Crystal record: Hg2Al (P21/m)

Hg2Al was derived from Ag2Al (P21/m) by replacing Ag by Hg.

The geometry is from PBEsol (our DFT code, 420 eV cutoff) under symmetry constraints. Values from the hybrid HSE06 (our DFT code), the machine-learned potential PET-OMAD-S and r2SCAN (our DFT code) follow a separate relaxation.

Computing times, on virtual CPUs of a shared AMD EPYC server
Method | k-points | One run
PBEsol (our DFT code) | 9×13×6 | 59 s on 1 CPU
r2SCAN (our DFT code) | 9×13×6 | 56 s on 1 CPU
HISS (our DFT code) | 7×11×5 | 40 s on 8 CPUs
HSE06 (our DFT code) | 7×11×5 | 46 s on 8 CPUs
PET-OMAD-S | n/a | under 1 s on 1 CPU
One run is the wall time to compute the 6-atom cell from scratch, at fixed geometry with those k-points, plus any analysis of its bands, orbitals and charges, which differs between methods.

The cell's proportions changed by 28% as it relaxed. A machine-learned potential finds that this structure, once disturbed, distorts and gains at least 15 meV per atom. The relaxed crystal lies within 0.1 Å of the higher symmetry Cmcm. In a test of crystals so near a higher symmetry, about one in twenty had stopped over 1 meV per atom short of its minimum. PBEsol: This metal's phonons change too much with the k-mesh or smearing to give. HSE06 tends to make a metal's bands too wide and its moments too large, so a GGA is often nearer to measurement. The density of states is a broadened average over interpolated bands, and can be 20% or more from the value at the Fermi level itself.

Formation energy (eV/atom): PBEsol gives 0.048, HSE06 gives 0.088, PET-OMAD-S gives 0.045, r2SCAN gives 0.124
Volume per atom (Å³): PBEsol gives 21.16, HSE06 gives 22.34, PET-OMAD-S gives 20.97, r2SCAN gives 22.38
Density of states at E_F (states/eV per atom): PBEsol gives 0.36, HSE06 gives 0.29, r2SCAN gives 0.33

It has no band gap in PBEsol. It has none in HISS or HSE06 either. Local-orbital PBEsol in the program SIESTA disagrees on the formation energy, giving −0.085 eV/atom.

At 0 K, PBEsol finds almost no stiffness against one strain. In PBEsol it is unstable against its elements.

The crystal is monoclinic (P21/m). Its primitive cell in POSCAR format:
Hg2Al
1.0
4.7666 0 -0.1205
0 3.0262 0
-2.125 0 8.8555
Al Hg
2 4
Direct
0.5686 0.75 0.6337
0.4314 0.25 0.3663
0.9095 0.75 0.3216
0.0905 0.25 0.6784
0.2866 0.75 0.0739
0.7134 0.25 0.9261